Relaxed structures: VCo3N

In VCo3N, a fraction x of the V atoms was replaced by Ti. Every composition used one cell of 10 atoms with 2 of these sites, and the atoms and the lattice relaxed.

VCo3N (Pm-3m), spin-polarized, relaxed in PBEsol (VASP):
{"group": "Pm-3m", "cell": {"a": 3.7}, "sites": [["Co", "3c", 0, 0.5, 0.5], ["N", "1b", 0.5, 0.5, 0.5], ["V", "1a", 0, 0, 0]]}

TiCo3N (Pm-3m), spin-polarized, relaxed in PBEsol (VASP):
{"group": "Pm-3m", "cell": {"a": 3.724}, "sites": [["Co", "3c", 0, 0.5, 0.5], ["N", "1b", 0.5, 0.5, 0.5], ["Ti", "1a", 0, 0, 0]]}
